Relaxed structures: Ga4P3As

In Ga4P3As, one As atom in 4 was replaced by Ge or Te. All runs used one cell of 32 atoms, in which the atoms and the lattice relaxed.

Ga4P3As (P2221), relaxed in HSE12:
{"group": "P222_1", "cell": {"a": 5.508, "b": 11.016, "c": 5.507}, "sites": [["As", "2d", 0.5, 0.373, 0.25], ["Ga", "2a", 0.2517, 0, 0.5], ["Ga", "2b", 0.2394, 0.5, 0.5], ["Ga", "4e", 0.2459, 0.2457, 0.9941], ["P", "2c", 0, 0.1229, 0.25], ["P", "2c", 0, 0.3728, 0.75], ["P", "2d", 0.5, 0.1229, 0.75]]}

Ge substituting for As in Ga4P3As (P2221), 1 in 4, spin-polarized, relaxed in r2SCAN:
32
Lattice="-5.4945 0 -5.4889 5.4956 0 -5.49 0 -11.0663 0" pbc="T T T"
P -0.008 -9.713 -9.609
P -0.01 -4.117 -9.604
Ga 1.326 -5.527 -8.259
Ga -1.355 -2.708 -8.269
Ga 1.383 -11.063 -8.234
Ga -1.35 -8.346 -8.197
P -2.752 -9.712 -6.866
P 2.754 -9.712 -6.858
P 0.001 -6.933 -6.862
As -2.74 -4.125 -6.865
As 2.741 -4.125 -6.859
P 0.001 -1.362 -6.862
Ga -1.381 -11.063 -5.49
Ga -4.129 -8.355 -5.499
Ga 1.351 -8.346 -5.527
Ga -1.325 -5.527 -5.465
Ga 4.181 -5.537 -5.494
Ga -4.144 -2.721 -5.458
Ga 1.356 -2.708 -5.454
Ga 4.109 -0.007 -5.487
P 0.01 -9.713 -4.115
Ge -2.747 -6.935 -4.117
As 2.748 -6.939 -4.117
P 0.011 -4.117 -4.12
P -2.747 -1.361 -4.117
P 2.748 -1.359 -4.117
Ga -1.35 -2.721 -2.775
Ga -1.365 -8.355 -2.734
Ga 1.315 -5.537 -2.741
Ga 1.387 -0.007 -2.748
P 0 -6.947 -1.372
P 0 -1.359 -1.372

Ge substituting for As in Ga4P3As (P2221), 1 in 4, spin-polarized, relaxed in PBEsol:
32
Lattice="-5.482 0 -5.4766 5.4852 0 -5.4798 0 -11.0371 0" pbc="T T T"
P -0.007 -9.687 -9.589
P -0.008 -4.106 -9.583
Ga -1.35 -2.699 -8.253
Ga 1.382 -11.033 -8.217
Ga -1.344 -8.326 -8.178
Ga 1.322 -5.515 -8.242
P -2.746 -9.686 -6.851
P 2.75 -9.686 -6.845
P 0.002 -6.914 -6.848
As -2.732 -4.115 -6.85
As 2.736 -4.115 -6.846
P 0.002 -1.357 -6.848
Ga -1.378 -11.033 -5.478
Ga -4.12 -8.334 -5.489
Ga 1.348 -8.326 -5.517
Ga -1.318 -5.515 -5.454
Ga 4.176 -5.523 -5.484
Ga 4.101 -0.008 -5.476
Ga -4.135 -2.713 -5.445
Ga 1.354 -2.699 -5.442
P 0.011 -9.687 -4.106
Ge -2.741 -6.915 -4.108
As 2.743 -6.922 -4.109
P 0.012 -4.106 -4.112
P -2.741 -1.356 -4.108
P 2.743 -1.354 -4.109
Ga -1.346 -2.713 -2.77
Ga -1.362 -8.334 -2.727
Ga 1.31 -5.523 -2.735
Ga 1.385 -0.008 -2.743
P 0 -6.931 -1.37
P 0 -1.354 -1.37

Te substituting for As in Ga4P3As (P2221), 1 in 4, relaxed in r2SCAN:
32
Lattice="-5.5697 0 -5.565 5.5713 0 -5.5665 0 -10.9901 0" pbc="T T T"
P -0.025 -4.068 -9.753
P -0.021 -9.669 -9.728
Ga -1.374 -2.667 -8.389
Ga -1.378 -8.296 -8.325
Ga 1.401 -0.013 -8.35
Ga 1.219 -5.362 -8.238
P -2.773 -9.668 -6.978
P 0.001 -6.915 -6.957
As -2.8 -4.069 -6.979
P 0.001 -1.347 -6.957
P 2.775 -9.668 -6.937
As 2.802 -4.069 -6.936
Ga -4.313 -8.427 -5.706
Ga -1.217 -5.362 -5.677
Ga 1.38 -8.296 -5.589
Ga 4.228 -5.499 -5.555
Ga -1.4 -0.013 -5.565
Ga 4.164 -0.027 -5.559
Ga -4.203 -2.68 -5.527
Ga 1.376 -2.667 -5.525
P 0.023 -9.669 -4.186
Te -2.785 -6.889 -4.174
As 2.786 -6.895 -4.175
P 0.027 -4.068 -4.161
P -2.785 -1.347 -4.174
P 2.786 -1.347 -4.175
Ga 1.343 -5.499 -2.795
Ga -1.366 -2.68 -2.821
Ga 1.407 -0.027 -2.79
Ga -1.256 -8.427 -2.642
P 0 -6.878 -1.391
P 0 -1.351 -1.391

Te substituting for As in Ga4P3As (P2221), 1 in 4, relaxed in PBEsol:
32
Lattice="-5.5652 0 -5.5588 5.5605 0 -5.554 0 -10.9545 0" pbc="T T T"
P -0.027 -9.641 -9.711
P -0.031 -4.055 -9.738
Ga -1.376 -2.657 -8.376
Ga -1.38 -8.271 -8.311
Ga 1.395 -0.013 -8.334
Ga 1.213 -5.345 -8.224
P -2.771 -9.638 -6.968
As -2.802 -4.054 -6.968
P 2.765 -9.638 -6.923
P -0.003 -6.897 -6.946
As 2.796 -4.054 -6.923
P -0.003 -1.343 -6.946
Ga -4.31 -8.4 -5.7
Ga -1.219 -5.345 -5.667
Ga 1.374 -8.271 -5.58
Ga -1.401 -0.013 -5.557
Ga 4.221 -5.481 -5.543
Ga -4.202 -2.668 -5.519
Ga 1.37 -2.657 -5.515
Ga 4.155 -0.024 -5.549
P 0.021 -9.641 -4.18
Te -2.783 -6.87 -4.169
As 2.78 -6.875 -4.166
P 0.025 -4.055 -4.153
P -2.783 -1.343 -4.169
P 2.78 -1.343 -4.166
Ga 1.338 -5.481 -2.789
Ga -1.364 -2.668 -2.818
Ga 1.405 -0.024 -2.783
Ga -1.256 -8.4 -2.637
P -0.001 -6.854 -1.389
P -0.001 -1.345 -1.389
